Relaxed structures: LaCu2GaGe

Films of LaCu2GaGe with (100) faces were cut to different thicknesses. Each has the bulk's composition, and bare surfaces. Indices refer to the conventional cell of the ordered crystal (P4/nmm). The in-plane lattice was held at the bulk's, and all atoms relaxed.

The (100) surface of LaCu2GaGe (P4/nmm), 4.2 Å film, relaxed in r2SCAN:
10
Lattice="4.2167 0 0 0 10.1757 0 0 0 15.0921" pbc="T T F"
Ga 2.108 5.129 6.414
Ge 0 1.394 6.496
Cu 0 3.812 6.519
La 0 7.535 6.606
Cu 2.108 0.165 6.806
Cu 0 10.01 8.287
La 2.108 2.641 8.486
Cu 2.108 6.363 8.574
Ge 2.108 8.782 8.596
Ga 0 5.047 8.678

The (100) surface of LaCu2GaGe (P4/nmm), 4.2 Å film, relaxed in PBEsol:
10
Lattice="4.1843 0 0 0 10.054 0 0 0 15.0921" pbc="T T F"
Ge 0 1.323 6.412
Ga 2.092 5.076 6.397
Cu 0 3.752 6.495
La 0 7.483 6.725
Cu 2.092 0.1 6.757
Cu 0 9.954 8.335
La 2.092 2.571 8.367
Cu 2.092 6.302 8.597
Ga 0 4.978 8.695
Ge 2.092 8.731 8.68

The (100) surface of LaCu2GaGe (P4/nmm), 6.3 Å film, relaxed in r2SCAN:
15
Lattice="4.2167 0 0 0 10.1757 0 0 0 17.1842" pbc="T T F"
Ge 0 1.18 6.433
La 0 7.798 6.523
Cu 2.108 0.087 6.609
Cu 0 3.652 6.642
Ga 2.108 5.078 6.607
La 2.108 2.419 8.592
Ga 0 5.23 8.592
Cu 2.108 6.522 8.592
Ge 2.108 8.857 8.592
Cu 0 10.132 8.592
Cu 0 3.652 10.542
Cu 2.108 0.087 10.575
Ga 2.108 5.078 10.577
La 0 7.798 10.661
Ge 0 1.18 10.751

The (100) surface of LaCu2GaGe (P4/nmm), 6.3 Å film, relaxed in PBEsol:
15
Lattice="4.1843 0 0 0 10.054 0 0 0 17.1842" pbc="T T F"
Ge 0 1.177 6.438
La 0 7.706 6.541
Cu 2.092 0.067 6.614
Cu 0 3.615 6.647
Ga 2.092 5.014 6.595
La 2.092 2.393 8.592
Ga 0 5.174 8.592
Cu 2.092 6.432 8.592
Ge 2.092 8.746 8.592
Cu 0 10.025 8.592
Cu 0 3.615 10.538
Cu 2.092 0.067 10.57
Ga 2.092 5.014 10.589
La 0 7.706 10.643
Ge 0 1.177 10.746

The (100) surface of LaCu2GaGe (P4/nmm), 8.4 Å film, relaxed in r2SCAN:
20
Lattice="4.2167 0 0 0 10.1757 0 0 0 19.2763" pbc="T T F"
Ge 0 1.096 6.409
Cu 0 3.673 6.438
Ga 2.108 5.164 6.443
La 0 7.688 6.529
Cu 2.108 0.004 6.68
La 2.108 2.498 8.458
Ga 0 5.096 8.526
Cu 2.108 6.382 8.634
Ge 2.108 8.774 8.639
Cu 0 10.127 8.657
Cu 2.108 0.049 10.619
Ge 0 1.401 10.637
Cu 0 3.793 10.642
Ga 2.108 5.08 10.75
La 0 7.677 10.818
Cu 0 10.172 12.596
La 2.108 2.488 12.747
Ga 0 5.012 12.833
Cu 2.108 6.502 12.838
Ge 2.108 9.079 12.868

The (100) surface of LaCu2GaGe (P4/nmm), 8.4 Å film, relaxed in PBEsol:
20
Lattice="4.1843 0 0 0 10.054 0 0 0 19.2763" pbc="T T F"
Ge 0 1.104 6.42
Ga 2.092 5.09 6.447
Cu 0 3.631 6.463
La 0 7.601 6.565
Cu 2.092 10.04 6.693
La 2.092 2.461 8.468
Ga 0 5.036 8.548
Cu 2.092 6.307 8.627
Cu 0 10.003 8.647
Ge 2.092 8.667 8.669
Cu 2.092 0.051 10.63
Ge 0 1.387 10.607
Cu 0 3.747 10.649
Ga 2.092 5.018 10.728
La 0 7.593 10.808
Cu 0 0.014 12.583
La 2.092 2.453 12.712
Ga 0 4.964 12.829
Cu 2.092 6.423 12.813
Ge 2.092 8.95 12.856
